Relaxed structures: CrNi12Sn3

In CrNi12Sn3, every Ni atom was replaced by Co, Pd or Pt. Each began in the structure of CrNi12Sn3, and the atoms and the lattice relaxed within its symmetry.

CrPt12Sn3 (P4/mmm), held on the lattice of CrNi12Sn3, spin-polarized, relaxed in PBEsol (VASP):
{"group": "P4/mmm", "cell": {"a": 3.641, "c": 14.455}, "sites": [["Cr", "1a", 0, 0, 0], ["Pt", "1c", 0.5, 0.5, 0], ["Pt", "1d", 0.5, 0.5, 0.5], ["Pt", "2h", 0.5, 0.5, 0.2457], ["Pt", "4i", 0, 0.5, 0.1183], ["Pt", "4i", 0, 0.5, 0.3727], ["Sn", "1b", 0, 0, 0.5], ["Sn", "2g", 0, 0, 0.245]]}
